Relaxed structures: TaV2

In TaV2, a fraction x of the V atoms was replaced by Mo. Every composition used one cell of 6 atoms with 4 of these sites, and the atoms and the lattice relaxed.

TaV2 (Fd-3m), relaxed in r2SCAN+SOC:
{"group": "Fd-3m", "origin": 2, "cell": {"a": 7.094}, "sites": [["Ta", "8a", 0.125, 0.125, 0.125], ["V", "16d", 0, 0, 0.5]]}

Ta2V3Mo (R-3m), relaxed in PBEsol:
{"group": "R-3m", "cell": {"a": 5.056, "c": 12.295}, "sites": [["Mo", "3a", 0, 0, 0], ["Ta", "6c", 0, 0, 0.3755], ["V", "9d", 0, 0.5, 0.5]]}

Ta2V3Mo (R-3m), relaxed in r2SCAN+SOC:
{"group": "R-3m", "cell": {"a": 5.094, "c": 12.336}, "sites": [["Mo", "3a", 0, 0, 0], ["Ta", "6c", 0, 0, 0.3756], ["V", "9d", 0, 0.5, 0.5]]}

TaVMo (Imma), relaxed in PBEsol:
{"group": "Imma", "cell": {"a": 5.099, "b": 5.11, "c": 7.193}, "sites": [["Mo", "4a", 0, 0, 0], ["Ta", "4e", 0, 0.25, 0.6248], ["V", "4c", 0.25, 0.25, 0.25]]}

TaVMo (Imma), relaxed in r2SCAN+SOC:
{"group": "Imma", "cell": {"a": 5.133, "b": 5.141, "c": 7.235}, "sites": [["Mo", "4d", 0.25, 0.25, 0.75], ["Ta", "4e", 0, 0.25, 0.3745], ["V", "4a", 0, 0, 0]]}

Ta2VMo3 (R-3m), relaxed in PBEsol:
{"group": "R-3m", "cell": {"a": 5.17, "c": 12.546}, "sites": [["Mo", "9d", 0, 0.5, 0.5], ["Ta", "6c", 0, 0, 0.3755], ["V", "3a", 0, 0, 0]]}

Ta2VMo3 (R-3m), relaxed in r2SCAN+SOC:
{"group": "R-3m", "cell": {"a": 5.198, "c": 12.637}, "sites": [["Mo", "9e", 0, 0.5, 0], ["Ta", "6c", 0, 0, 0.1247], ["V", "3b", 0, 0, 0.5]]}

TaMo2 (Fd-3m), relaxed in r2SCAN+SOC:
{"group": "Fd-3m", "origin": 2, "cell": {"a": 7.407}, "sites": [["Mo", "16d", 0, 0, 0.5], ["Ta", "8a", 0.125, 0.125, 0.125]]}
